Relaxed structures: Ba3Al2Ge2

Films of Ba3Al2Ge2 with (100) faces were cut to different thicknesses. Each has the bulk's composition, and bare surfaces. The in-plane lattice was held at the bulk's, and all atoms relaxed.

Ba3Al2Ge2 (Immm), relaxed in PBEsol (GPAW):
{"group": "Immm", "cell": {"a": 4.314, "b": 5.047, "c": 19.948}, "sites": [["Al", "4i", 0, 0, 0.435], ["Ba", "2a", 0, 0, 0], ["Ba", "4j", 0, 0.5, 0.3149], ["Ge", "4j", 0, 0.5, 0.1357]]}

The (100) surface of Ba3Al2Ge2 (Immm), 4.3 Å film, relaxed in r2SCAN (VASP):
14
Lattice="20.0061 0 0 0 5.1555 0 0 0 15.1597" pbc="T T F"
Al 1.279 2.578 5.988
Al 18.727 2.578 5.988
Ba 3.981 0 6.157
Ba 16.025 0 6.157
Ba 10.003 2.578 6.885
Ge 7.266 0 7.283
Ge 12.74 0 7.283
Ge 2.737 2.578 7.877
Ge 17.269 2.578 7.877
Ba 0 0 8.274
Ba 6.022 2.578 9.003
Ba 13.984 2.578 9.003
Al 8.724 0 9.171
Al 11.283 0 9.171

The (100) surface of Ba3Al2Ge2 (Immm), 4.3 Å film, relaxed in PBEsol (GPAW):
14
Lattice="19.9476 0 0 0 5.0473 0 0 0 15.1597" pbc="T T F"
Al 1.28 2.524 6.002
Al 18.668 2.524 6.002
Ba 3.957 0 6.174
Ba 15.991 0 6.174
Ba 9.974 2.524 6.885
Ge 7.245 0 7.239
Ge 12.703 0 7.239
Ge 2.729 2.524 7.921
Ge 17.219 2.524 7.921
Ba 0 0 8.274
Ba 6.017 2.524 8.985
Ba 13.931 2.524 8.985
Al 8.694 0 9.158
Al 11.254 0 9.158

The (100) surface of Ba3Al2Ge2 (Immm), 6.5 Å film, relaxed in r2SCAN (VASP):
21
Lattice="20.0061 0 0 0 5.1555 0 0 0 17.3193" pbc="T T F"
Ba 10.003 2.578 6.319
Ba 3.844 0 6.434
Ba 16.162 0 6.434
Ge 7.244 0 6.736
Ge 12.762 0 6.736
Al 1.301 2.578 6.854
Al 18.705 2.578 6.854
Ba 0 0 8.66
Al 8.768 0 8.66
Al 11.238 0 8.66
Ge 3.06 2.578 8.66
Ba 6.418 2.578 8.66
Ba 13.588 2.578 8.66
Ge 16.946 2.578 8.66
Al 1.301 2.578 10.465
Al 18.705 2.578 10.465
Ge 7.244 0 10.583
Ge 12.762 0 10.583
Ba 3.844 0 10.885
Ba 16.162 0 10.885
Ba 10.003 2.578 11.001

The (100) surface of Ba3Al2Ge2 (Immm), 6.5 Å film, relaxed in PBEsol (GPAW):
21
Lattice="19.9476 0 0 0 5.0473 0 0 0 17.3193" pbc="T T F"
Ba 9.974 2.524 6.357
Ba 3.82 0 6.458
Ba 16.127 0 6.458
Ge 7.204 0 6.736
Ge 12.743 0 6.736
Al 1.302 2.524 6.854
Al 18.646 2.524 6.854
Ba 0 0 8.66
Al 8.742 0 8.66
Al 11.206 0 8.66
Ge 3.073 2.524 8.66
Ba 6.392 2.524 8.66
Ba 13.556 2.524 8.66
Ge 16.875 2.524 8.66
Al 1.302 2.524 10.465
Al 18.646 2.524 10.465
Ge 7.204 0 10.583
Ge 12.743 0 10.583
Ba 3.82 0 10.861
Ba 16.127 0 10.861
Ba 9.974 2.524 10.963

The (100) surface of Ba3Al2Ge2 (Immm), 8.6 Å film, relaxed in r2SCAN (VASP):
28
Lattice="20.0061 0 0 0 5.1555 0 0 0 19.479" pbc="T T F"
Ba 4.041 0 6.145
Ba 15.965 0 6.145
Al 1.299 2.578 6.056
Al 18.707 2.578 6.056
Ba 10.003 2.578 6.754
Ge 7.314 0 7.192
Ge 12.692 0 7.192
Ba 0 0 8.093
Ge 2.78 2.578 8.107
Ge 17.226 2.578 8.107
Ba 6.269 2.578 9.024
Ba 13.737 2.578 9.024
Al 8.707 0 9.203
Al 11.3 0 9.203
Al 1.296 2.578 10.276
Al 18.71 2.578 10.276
Ba 3.734 0 10.455
Ba 16.272 0 10.455
Ge 7.223 0 11.372
Ge 12.783 0 11.372
Ba 10.003 2.578 11.386
Ge 2.689 2.578 12.287
Ge 17.318 2.578 12.287
Ba 0 0 12.725
Ba 5.962 2.578 13.334
Ba 14.044 2.578 13.334
Al 8.704 0 13.423
Al 11.302 0 13.423

The (100) surface of Ba3Al2Ge2 (Immm), 8.6 Å film, relaxed in PBEsol (GPAW):
28
Lattice="19.9476 0 0 0 5.0473 0 0 0 19.479" pbc="T T F"
Al 1.305 2.524 6.098
Al 18.643 2.524 6.098
Ba 4.063 0 6.183
Ba 15.885 0 6.183
Ba 9.974 2.524 6.872
Ge 7.309 0 7.241
Ge 12.639 0 7.241
Ba 0 0 8.079
Ge 2.854 2.524 8.107
Ge 17.094 2.524 8.107
Ba 6.251 2.524 9.083
Ba 13.696 2.524 9.083
Al 8.68 0 9.289
Al 11.268 0 9.289
Al 1.294 2.524 10.19
Al 18.653 2.524 10.19
Ba 3.723 0 10.396
Ba 16.225 0 10.396
Ge 7.12 0 11.372
Ge 12.828 0 11.372
Ba 9.974 2.524 11.4
Ge 2.665 2.524 12.238
Ge 17.282 2.524 12.238
Ba 0 0 12.607
Ba 5.911 2.524 13.296
Ba 14.037 2.524 13.296
Al 8.669 0 13.381
Al 11.278 0 13.381

The (100) surface of Ba3Al2Ge2 (Immm), 10.8 Å film, relaxed in r2SCAN (VASP):
35
Lattice="20.0061 0 0 0 5.1555 0 0 0 21.6387" pbc="T T F"
Ba 10.003 2.578 6.122
Ba 3.817 0 6.263
Ba 16.19 0 6.263
Al 1.301 2.578 6.529
Al 18.705 2.578 6.529
Ge 7.282 0 6.605
Ge 12.724 0 6.605
Ba 0 0 8.601
Al 8.697 0 8.596
Al 11.309 0 8.596
Ge 2.722 2.578 8.644
Ba 6.351 2.578 8.597
Ba 13.656 2.578 8.597
Ge 17.284 2.578 8.644
Ba 3.785 0 10.819
Ge 7.381 0 10.819
Ge 12.625 0 10.819
Ba 16.221 0 10.819
Al 1.298 2.578 10.819
Ba 10.003 2.578 10.819
Al 18.708 2.578 10.819
Ba 0 0 13.037
Al 8.697 0 13.043
Al 11.309 0 13.043
Ge 2.722 2.578 12.994
Ba 6.351 2.578 13.042
Ba 13.656 2.578 13.042
Ge 17.284 2.578 12.994
Ge 7.282 0 15.033
Ge 12.724 0 15.033
Al 1.301 2.578 15.109
Al 18.705 2.578 15.109
Ba 3.817 0 15.376
Ba 16.19 0 15.376
Ba 10.003 2.578 15.516

The (100) surface of Ba3Al2Ge2 (Immm), 10.8 Å film, relaxed in PBEsol (GPAW):
35
Lattice="19.9476 0 0 0 5.0473 0 0 0 21.6387" pbc="T T F"
Ba 9.974 2.524 6.197
Ba 3.799 0 6.357
Ba 16.148 0 6.357
Ge 7.25 0 6.624
Ge 12.698 0 6.624
Al 1.3 2.524 6.581
Al 18.647 2.524 6.581
Al 8.677 0 8.617
Al 11.27 0 8.617
Ba 6.326 2.524 8.636
Ba 13.621 2.524 8.636
Ba 0 0 8.66
Ge 2.759 2.524 8.662
Ge 17.189 2.524 8.662
Ba 3.788 0 10.819
Ge 7.35 0 10.819
Ge 12.598 0 10.819
Ba 16.159 0 10.819
Al 1.311 2.524 10.819
Ba 9.974 2.524 10.819
Al 18.637 2.524 10.819
Ba 0 0 12.978
Al 8.677 0 13.022
Al 11.27 0 13.022
Ge 2.759 2.524 12.976
Ba 6.326 2.524 13.003
Ba 13.621 2.524 13.003
Ge 17.189 2.524 12.976
Ge 7.25 0 15.015
Ge 12.698 0 15.015
Al 1.3 2.524 15.058
Al 18.647 2.524 15.058
Ba 3.799 0 15.281
Ba 16.148 0 15.281
Ba 9.974 2.524 15.442
